Relaxed structures: Pb7S6Te

In Pb7S6Te, one Te atom in 4 was replaced by As or Se. All runs used one cell of 56 atoms, in which the atoms and the lattice relaxed.

Pb7S6Te (R-3m), relaxed in LDA (VASP):
{"group": "R-3m", "cell": {"a": 4.194, "c": 71.79}, "sites": [["Pb", "3a", 0, 0, 0], ["Pb", "6c", 0, 0, 0.1386], ["Pb", "6c", 0, 0, 0.2871], ["Pb", "6c", 0, 0, 0.4258], ["S", "6c", 0, 0, 0.0695], ["S", "6c", 0, 0, 0.2176], ["S", "6c", 0, 0, 0.3565], ["Te", "3b", 0, 0, 0.5]]}

Pb7S6Te (R-3m), relaxed in r2SCAN+SOC (our DFT code):
{"group": "R-3m", "cell": {"a": 4.273, "c": 73.168}, "sites": [["Pb", "3a", 0, 0, 0], ["Pb", "6c", 0, 0, 0.1387], ["Pb", "6c", 0, 0, 0.287], ["Pb", "6c", 0, 0, 0.4259], ["S", "6c", 0, 0, 0.0695], ["S", "6c", 0, 0, 0.2176], ["S", "6c", 0, 0, 0.3565], ["Te", "3b", 0, 0, 0.5]]}

As substituting for Te in Pb7S6Te (R-3m), 1 in 4, relaxed in r2SCAN (our DFT code):
{"group": "R-3m", "cell": {"a": 8.537, "c": 72.964}, "sites": [["As", "3a", 0, 0, 0], ["Pb", "3b", 0, 0, 0.5], ["Pb", "6c", 0, 0, 0.0739], ["Pb", "6c", 0, 0, 0.2132], ["Pb", "6c", 0, 0, 0.3616], ["Pb", "9d", 0, 0.5, 0.5], ["Pb", "18h", 0.0027, 0.5014, 0.2135], ["Pb", "18h", 0.0069, 0.5034, 0.9271], ["Pb", "18h", 0.0185, 0.5092, 0.6408], ["S", "6c", 0, 0, 0.1435], ["S", "6c", 0, 0, 0.2829], ["S", "6c", 0, 0, 0.4304], ["S", "18h", 0.0004, 0.5002, 0.1433], ["S", "18h", 0.0011, 0.5006, 0.4301], ["S", "18h", 0.0015, 0.5007, 0.7171], ["Te", "9e", 0, 0.5, 0]]}

As substituting for Te in Pb7S6Te (R-3m), 1 in 4, relaxed in PBEsol (our DFT code):
{"group": "R-3m", "cell": {"a": 8.429, "c": 72.099}, "sites": [["As", "3a", 0, 0, 0], ["Pb", "3b", 0, 0, 0.5], ["Pb", "6c", 0, 0, 0.0739], ["Pb", "6c", 0, 0, 0.2132], ["Pb", "6c", 0, 0, 0.3615], ["Pb", "9d", 0, 0.5, 0.5], ["Pb", "18h", 0.0021, 0.5011, 0.2135], ["Pb", "18h", 0.0061, 0.503, 0.9271], ["Pb", "18h", 0.0176, 0.5088, 0.6406], ["S", "6c", 0, 0, 0.1434], ["S", "6c", 0, 0, 0.2834], ["S", "6c", 0, 0, 0.4301], ["S", "18h", 0.0003, 0.5001, 0.1434], ["S", "18h", 0.0008, 0.5004, 0.4302], ["S", "18h", 0.001, 0.5005, 0.7173], ["Te", "9e", 0, 0.5, 0]]}

As substituting for Te in Pb7S6Te (R-3m), 1 in 4, relaxed in r2SCAN+SOC (our DFT code):
{"group": "R-3m", "cell": {"a": 8.518, "c": 72.901}, "sites": [["As", "3b", 0, 0, 0.5], ["Pb", "3a", 0, 0, 0], ["Pb", "6c", 0, 0, 0.1383], ["Pb", "6c", 0, 0, 0.2869], ["Pb", "6c", 0, 0, 0.426], ["Pb", "9e", 0, 0.5, 0], ["Pb", "18h", 0.003, 0.5015, 0.7135], ["Pb", "18h", 0.0073, 0.5037, 0.427], ["Pb", "18h", 0.0186, 0.5093, 0.1408], ["S", "6c", 0, 0, 0.0693], ["S", "6c", 0, 0, 0.2173], ["S", "6c", 0, 0, 0.3564], ["S", "18h", 0.0002, 0.5001, 0.6434], ["S", "18h", 0.0008, 0.5004, 0.9301], ["S", "18h", 0.0013, 0.5006, 0.2171], ["Te", "9d", 0, 0.5, 0.5]]}

Se substituting for Te in Pb7S6Te (R-3m), 1 in 4, relaxed in r2SCAN (our DFT code):
{"group": "R-3m", "cell": {"a": 8.544, "c": 73.208}, "sites": [["Pb", "3a", 0, 0, 0], ["Pb", "6c", 0, 0, 0.1386], ["Pb", "6c", 0, 0, 0.2869], ["Pb", "6c", 0, 0, 0.426], ["Pb", "9e", 0, 0.5, 0], ["Pb", "18h", 0.0006, 0.5003, 0.7132], ["Pb", "18h", 0.0019, 0.5009, 0.4265], ["Pb", "18h", 0.0083, 0.5041, 0.1397], ["S", "6c", 0, 0, 0.0701], ["S", "6c", 0, 0, 0.216], ["S", "6c", 0, 0, 0.3567], ["S", "18h", 0, 0.5, 0.7827], ["S", "18h", 0.0001, 0.5, 0.6434], ["S", "18h", 0.0002, 0.5001, 0.9302], ["Se", "3b", 0, 0, 0.5], ["Te", "9d", 0, 0.5, 0.5]]}

Se substituting for Te in Pb7S6Te (R-3m), 1 in 4, relaxed in PBEsol (our DFT code):
{"group": "R-3m", "cell": {"a": 8.437, "c": 72.318}, "sites": [["Pb", "3b", 0, 0, 0.5], ["Pb", "6c", 0, 0, 0.074], ["Pb", "6c", 0, 0, 0.2131], ["Pb", "6c", 0, 0, 0.3615], ["Pb", "9d", 0, 0.5, 0.5], ["Pb", "18h", 0.0007, 0.5003, 0.2132], ["Pb", "18h", 0.0023, 0.5011, 0.9264], ["Pb", "18h", 0.0088, 0.5044, 0.6396], ["S", "6c", 0, 0, 0.1433], ["S", "6c", 0, 0, 0.284], ["S", "6c", 0, 0, 0.4299], ["S", "18h", 0.0002, 0.5001, 0.1434], ["S", "18h", 0.0002, 0.5001, 0.7174], ["S", "18h", 0.0005, 0.5002, 0.4303], ["Se", "3a", 0, 0, 0], ["Te", "9e", 0, 0.5, 0]]}

Se substituting for Te in Pb7S6Te (R-3m), 1 in 4, relaxed in LDA (VASP):
{"group": "R-3m", "cell": {"a": 8.37, "c": 71.686}, "sites": [["Pb", "3a", 0, 0, 0], ["Pb", "6c", 0, 0, 0.1384], ["Pb", "6c", 0, 0, 0.287], ["Pb", "6c", 0, 0, 0.4259], ["Pb", "9e", 0, 0.5, 0], ["Pb", "18h", 0.0008, 0.5004, 0.7132], ["Pb", "18h", 0.0026, 0.5013, 0.4264], ["Pb", "18h", 0.0093, 0.5046, 0.1395], ["S", "6c", 0, 0, 0.0701], ["S", "6c", 0, 0, 0.216], ["S", "6c", 0, 0, 0.3566], ["S", "18h", 0.0002, 0.5001, 0.6434], ["S", "18h", 0.0003, 0.5001, 0.2175], ["S", "18h", 0.0005, 0.5002, 0.9303], ["Se", "3b", 0, 0, 0.5], ["Te", "9d", 0, 0.5, 0.5]]}

Se substituting for Te in Pb7S6Te (R-3m), 1 in 4, relaxed in r2SCAN+SOC (our DFT code):
{"group": "R-3m", "cell": {"a": 8.526, "c": 73.056}, "sites": [["Pb", "3a", 0, 0, 0], ["Pb", "6c", 0, 0, 0.1385], ["Pb", "6c", 0, 0, 0.2869], ["Pb", "6c", 0, 0, 0.4259], ["Pb", "9e", 0, 0.5, 0], ["Pb", "18h", 0.0005, 0.5003, 0.7132], ["Pb", "18h", 0.0018, 0.5009, 0.4265], ["Pb", "18h", 0.0082, 0.5041, 0.1397], ["S", "6c", 0, 0, 0.0701], ["S", "6c", 0, 0, 0.2161], ["S", "6c", 0, 0, 0.3566], ["S", "18h", 0, 0.5, 0.0697], ["S", "18h", 0, 0.5, 0.6434], ["S", "18h", 0.0002, 0.5001, 0.7826], ["Se", "3b", 0, 0, 0.5], ["Te", "9d", 0, 0.5, 0.5]]}
